Relaxed structures: Sr2HfTiO6

In Sr2HfTiO6, every Ti atom was replaced by Zr, Nb or Sn. Each began in the structure of Sr2HfTiO6, and the atoms and the lattice relaxed within its symmetry.

Sr2HfZrO6 (I4/m), relaxed in LDA (VASP):
{"group": "I4/m", "cell": {"a": 5.672, "c": 8.24}, "sites": [["Hf", "2b", 0, 0, 0.5], ["O", "4e", 0, 0, 0.2512], ["O", "8h", 0.1885, 0.6911, 0.5], ["Sr", "4d", 0, 0.5, 0.25], ["Zr", "2a", 0, 0, 0]]}

Sr2HfZrO6 (I4/m), held on the lattice of Sr2HfTiO6, relaxed in LDA (VASP):
{"group": "I4/m", "cell": {"a": 5.547, "c": 7.986}, "sites": [["Hf", "2b", 0, 0, 0.5], ["O", "4e", 0, 0, 0.251], ["O", "8h", 0.1835, 0.686, 0.5], ["Sr", "4d", 0, 0.5, 0.25], ["Zr", "2a", 0, 0, 0]]}
